Relaxed structures: Mn3As

In Mn3As, every As atom was replaced by P, Sb or Bi. Each began in the structure of Mn3As, and the atoms and the lattice relaxed within its symmetry.

Mn3As (Cmcm), spin-polarized, not the ground state, relaxed in r2SCAN (VASP):
{"group": "Cmcm", "cell": {"a": 3.876, "b": 17.172, "c": 3.793}, "sites": [["As", "4c", 0, 0.3371, 0.75], ["Mn", "4c", 0, 0.0563, 0.25], ["Mn", "4c", 0, 0.1871, 0.75], ["Mn", "4c", 0, 0.4432, 0.25]]}

Mn3As (Cmcm), spin-polarized, not the ground state, relaxed in PBEsol (VASP):
{"group": "Cmcm", "cell": {"a": 3.596, "b": 15.112, "c": 3.592}, "sites": [["As", "4c", 0, 0.3416, 0.75], ["Mn", "4c", 0, 0.0491, 0.25], ["Mn", "4c", 0, 0.1804, 0.75], ["Mn", "4c", 0, 0.4484, 0.25]]}

Mn3P (Cmcm), spin-polarized, not the ground state, relaxed in r2SCAN (VASP):
{"group": "Cmcm", "cell": {"a": 3.544, "b": 16.258, "c": 3.62}, "sites": [["Mn", "4c", 0, 0.0604, 0.75], ["Mn", "4c", 0, 0.1953, 0.25], ["Mn", "4c", 0, 0.4395, 0.75], ["P", "4c", 0, 0.3426, 0.25]]}

Mn3P (Cmcm), spin-polarized, not the ground state, relaxed in PBEsol (VASP):
{"group": "Cmcm", "cell": {"a": 3.443, "b": 14.806, "c": 3.438}, "sites": [["Mn", "4c", 0, 0.0533, 0.25], ["Mn", "4c", 0, 0.1931, 0.75], ["Mn", "4c", 0, 0.4443, 0.25], ["P", "4c", 0, 0.3427, 0.75]]}

Mn3Sb (Cmcm), spin-polarized, relaxed in r2SCAN (VASP):
{"group": "Cmcm", "cell": {"a": 4.071, "b": 17.637, "c": 4.057}, "sites": [["Mn", "4c", 0, 0.0503, 0.25], ["Mn", "4c", 0, 0.1738, 0.75], ["Mn", "4c", 0, 0.4468, 0.25], ["Sb", "4c", 0, 0.3339, 0.75]]}

Mn3Sb (Cmcm), spin-polarized, relaxed in PBEsol (VASP) (doubtful: it relaxed to a cell whose proportions differ from the given one's by over 8%):
{"group": "Cmcm", "cell": {"a": 3.829, "b": 15.236, "c": 3.83}, "sites": [["Mn", "4c", 0, 0.0432, 0.75], ["Mn", "4c", 0, 0.1567, 0.25], ["Mn", "4c", 0, 0.4564, 0.75], ["Sb", "4c", 0, 0.3337, 0.25]]}

Mn3Bi (Cmcm), spin-polarized, relaxed in PBEsol (VASP):
{"group": "Cmcm", "cell": {"a": 3.919, "b": 15.709, "c": 3.917}, "sites": [["Bi", "4c", 0, 0.3297, 0.75], ["Mn", "4c", 0, 0.0405, 0.25], ["Mn", "4c", 0, 0.1426, 0.75], ["Mn", "4c", 0, 0.4595, 0.25]]}

Mn3Sb (Cmcm), held on the lattice of Mn3As, spin-polarized, relaxed in r2SCAN (VASP):
{"group": "Cmcm", "cell": {"a": 3.869, "b": 17.16, "c": 3.799}, "sites": [["Mn", "4c", 0, 0.0534, 0.25], ["Mn", "4c", 0, 0.1778, 0.75], ["Mn", "4c", 0, 0.4473, 0.25], ["Sb", "4c", 0, 0.3326, 0.75]]}

Mn3Sb (Cmcm), held on the lattice of Mn3As, spin-polarized, relaxed in PBEsol (VASP):
{"group": "Cmcm", "cell": {"a": 3.596, "b": 15.114, "c": 3.592}, "sites": [["Mn", "4c", 0, 0.0472, 0.25], ["Mn", "4c", 0, 0.1587, 0.75], ["Mn", "4c", 0, 0.4527, 0.25], ["Sb", "4c", 0, 0.327, 0.75]]}
